Relaxed structures: SnGe

In SnGe, every Sn atom was replaced by Si or Ta. Each began in the structure of SnGe, and the atoms and the lattice relaxed within its symmetry.

SnGe (Pmma), relaxed in PW91 (VASP):
{"group": "Pmma", "cell": {"a": 4.364, "b": 4.4, "c": 6.258}, "sites": [["Ge", "2f", 0.25, 0.5, 0.3903], ["Sn", "2e", 0.25, 0, 0.143]]}

SnGe (Pmma), relaxed in rSCAN (VASP):
{"group": "Pmma", "cell": {"a": 4.32, "b": 4.344, "c": 6.178}, "sites": [["Ge", "2f", 0.25, 0.5, 0.3904], ["Sn", "2e", 0.25, 0, 0.1425]]}

SiGe (Pmma), relaxed in rSCAN (VASP):
{"group": "Pmma", "cell": {"a": 3.924, "b": 3.932, "c": 5.552}, "sites": [["Ge", "2f", 0.25, 0.5, 0.3691], ["Si", "2e", 0.25, 0, 0.1194]]}

TaGe (Cmmm), unstable to distortion according to a learned potential, relaxed in PW91 (VASP):
{"group": "Cmmm", "cell": {"a": 2.97, "b": 5.048, "c": 5.248}, "sites": [["Ge", "2d", 0, 0, 0.5], ["Ta", "2a", 0, 0, 0]]}

TaGe (Cmmm), unstable to distortion according to a learned potential, relaxed in rSCAN (VASP):
{"group": "Cmmm", "cell": {"a": 2.965, "b": 5.027, "c": 5.191}, "sites": [["Ge", "2d", 0, 0, 0.5], ["Ta", "2a", 0, 0, 0]]}
